Relaxed structures: Mg2Sc2Ag3Zn

One point defect at a time was put into Mg2Sc2Ag3Zn: Ag-on-Mg antisite; Sc vacancy; Ag-on-Sc antisite. The perfect cell has 32 atoms. Its lattice was held, and the atoms relaxed.

Mg2Sc2Ag3Zn (P-4m2), relaxed in PBEsol:
{"group": "P-4m2", "cell": {"a": 4.675, "c": 6.634}, "sites": [["Ag", "1a", 0, 0, 0], ["Ag", "1b", 0.5, 0.5, 0], ["Ag", "1c", 0.5, 0.5, 0.5], ["Mg", "2g", 0, 0.5, 0.7491], ["Sc", "2g", 0, 0.5, 0.2542], ["Zn", "1d", 0, 0, 0.5]]}

A neutral Ag-on-Mg antisite in Mg2Sc2Ag3Zn (P-4m2), 32-atom cell, relaxed in r2SCAN:
32
Lattice="0 9.4218 0 -9.4218 0 0 4.7109 4.7109 6.6923" pbc="T T T"
Ag -4.711 4.723 0.003
Ag -7.065 7.066 0.016
Ag -2.356 7.066 0.016
Ag -4.711 9.41 0.003
Sc -4.711 2.355 1.67
Sc 0 2.355 1.739
Mg -7.068 4.714 1.687
Mg -2.354 4.714 1.687
Sc -4.711 7.066 1.696
Sc 0 7.066 1.708
Mg -7.068 9.419 1.687
Mg -2.354 9.419 1.687
Ag -7.013 2.355 3.315
Ag -2.408 2.355 3.315
Zn -4.711 4.699 3.353
Zn 0 4.704 3.361
Ag -2.36 7.066 3.365
Ag 2.36 7.066 3.365
Zn -4.711 9.433 3.353
Zn 0 9.429 3.361
Ag 0 11.777 4.923
Sc -2.337 4.685 4.994
Sc 2.337 4.685 4.994
Mg -4.711 7.066 5.007
Mg 0 7.066 5.016
Sc -2.337 9.448 4.994
Sc 2.337 9.448 4.994
Mg -4.711 11.777 5.022
Ag -4.711 4.721 6.689
Ag -2.375 7.066 6.684
Ag 2.375 7.066 6.684
Ag -4.711 9.412 6.689

A neutral Ag-on-Mg antisite in Mg2Sc2Ag3Zn (P-4m2), 32-atom cell, relaxed in PBEsol:
32
Lattice="0 9.3499 0 -9.3499 0 0 4.675 4.675 6.6337" pbc="T T T"
Ag -4.675 4.684 0.001
Ag -7.015 7.012 0.015
Ag -2.335 7.012 0.015
Ag -4.675 9.341 0.001
Sc -4.675 2.337 1.658
Sc 0 2.337 1.717
Mg -7.015 4.678 1.667
Mg -2.335 4.678 1.667
Sc -4.675 7.012 1.667
Sc 0 7.012 1.7
Mg -7.015 9.347 1.667
Mg -2.335 9.347 1.667
Ag -6.968 2.337 3.288
Ag -2.382 2.337 3.288
Zn -4.675 4.668 3.322
Zn 0 4.656 3.337
Ag -2.349 7.012 3.335
Ag 2.349 7.012 3.335
Zn -4.675 9.357 3.322
Zn 0 9.369 3.337
Ag 0 11.687 4.892
Sc -2.319 4.647 4.952
Sc 2.319 4.647 4.952
Mg -4.675 7.012 4.97
Mg 0 7.012 4.975
Sc -2.319 9.378 4.952
Sc 2.319 9.378 4.952
Mg -4.675 11.687 4.981
Ag -4.675 4.681 6.63
Ag -2.354 7.012 6.625
Ag 2.354 7.012 6.625
Ag -4.675 9.344 6.63

A neutral Sc vacancy in Mg2Sc2Ag3Zn (P-4m2), 32-atom cell, relaxed in r2SCAN:
{"group": "Imm2", "cell": {"a": 9.422, "b": 9.422, "c": 13.385}, "sites": [["Ag", "4c", 0.2447, 0.5, 0.2523], ["Ag", "4c", 0.2474, 0, 0.2546], ["Ag", "4d", 0, 0.2198, 0.4877], ["Ag", "4d", 0, 0.2439, 0.0035], ["Ag", "4d", 0, 0.2479, 0.2531], ["Ag", "4d", 0, 0.2554, 0.7525], ["Mg", "2a", 0, 0, 0.129], ["Mg", "2a", 0, 0, 0.6328], ["Mg", "2b", 0, 0.5, 0.1249], ["Mg", "2b", 0, 0.5, 0.6233], ["Mg", "8e", 0.2476, 0.2472, 0.8753], ["Sc", "2a", 0, 0, 0.8761], ["Sc", "2b", 0, 0.5, 0.385], ["Sc", "2b", 0, 0.5, 0.8844], ["Sc", "8e", 0.2468, 0.2477, 0.6206], ["Zn", "4c", 0.2194, 0, 0.4865], ["Zn", "4c", 0.2436, 0, 0.0017]]}

A neutral Sc vacancy in Mg2Sc2Ag3Zn (P-4m2), 32-atom cell, relaxed in PBEsol:
{"group": "Imm2", "cell": {"a": 9.35, "b": 9.35, "c": 13.267}, "sites": [["Ag", "4c", 0.2447, 0.5, 0.2524], ["Ag", "4c", 0.2499, 0.5, 0.7534], ["Ag", "4d", 0, 0.224, 0.4897], ["Ag", "4d", 0, 0.2431, 0.0033], ["Ag", "4d", 0, 0.2487, 0.2531], ["Ag", "4d", 0, 0.2561, 0.7523], ["Mg", "2a", 0, 0, 0.131], ["Mg", "2a", 0, 0, 0.6334], ["Mg", "2b", 0, 0.5, 0.1246], ["Mg", "2b", 0, 0.5, 0.6226], ["Mg", "8e", 0.2482, 0.2477, 0.8749], ["Sc", "2a", 0, 0, 0.8758], ["Sc", "2b", 0, 0.5, 0.3841], ["Sc", "2b", 0, 0.5, 0.8849], ["Sc", "8e", 0.2475, 0.2472, 0.6209], ["Zn", "4c", 0.2167, 0, 0.4855], ["Zn", "4c", 0.2433, 0, 0.0019]]}

A neutral Ag-on-Sc antisite in Mg2Sc2Ag3Zn (P-4m2), 32-atom cell, relaxed in r2SCAN:
32
Lattice="0 9.4218 0 -9.4218 0 0 4.7109 4.7109 6.6923" pbc="T T T"
Ag 0 0.031 0.013
Ag -7.106 2.355 0.018
Ag -2.316 2.355 0.018
Ag 0 4.679 0.013
Sc -4.711 2.355 1.682
Mg -7.069 4.706 1.686
Mg -2.352 4.706 1.686
Sc -4.711 7.066 1.708
Sc 0 7.066 1.685
Mg -7.069 9.426 1.686
Mg -2.352 9.426 1.686
Ag 0 2.355 1.77
Zn -4.711 4.684 3.338
Zn 0 4.697 3.326
Ag -2.325 7.066 3.344
Ag 2.325 7.066 3.344
Zn -4.711 9.448 3.338
Zn 0 9.435 3.326
Ag -7.039 11.777 3.354
Ag -2.383 11.777 3.354
Sc -2.363 4.721 4.989
Sc 2.363 4.721 4.989
Mg -4.711 7.066 4.981
Mg 0 7.066 5.032
Sc -2.363 9.412 4.989
Sc 2.363 9.412 4.989
Mg -4.711 11.777 5.024
Mg 0 11.777 4.978
Ag 0 9.43 6.683
Ag -2.346 11.777 6.681
Ag 2.346 11.777 6.681
Ag 0 14.125 6.683

A neutral Ag-on-Sc antisite in Mg2Sc2Ag3Zn (P-4m2), 32-atom cell, relaxed in PBEsol:
32
Lattice="0 9.3499 0 -9.3499 0 0 4.675 4.675 6.6337" pbc="T T T"
Ag 0 0.026 0.01
Ag -7.047 2.337 0.017
Ag -2.303 2.337 0.017
Ag 0 4.649 0.01
Sc -4.675 2.337 1.667
Ag 0 2.337 1.746
Mg -7.018 4.667 1.665
Mg -2.332 4.667 1.665
Sc -4.675 7.012 1.693
Sc 0 7.012 1.672
Mg -7.018 9.358 1.665
Mg -2.332 9.358 1.665
Zn -4.675 4.651 3.311
Zn 0 4.657 3.296
Ag -2.311 7.012 3.315
Ag 2.311 7.012 3.315
Zn -4.675 9.374 3.311
Zn 0 9.368 3.296
Ag -6.987 11.687 3.325
Ag -2.363 11.687 3.325
Sc -2.345 4.685 4.947
Sc 2.345 4.685 4.947
Sc -2.345 9.34 4.947
Sc 2.345 9.34 4.947
Mg 0 11.687 4.94
Mg -4.675 7.012 4.953
Mg 0 7.012 4.991
Mg -4.675 11.687 4.985
Ag 0 9.358 6.625
Ag -2.329 11.687 6.624
Ag 2.329 11.687 6.624
Ag 0 14.016 6.625
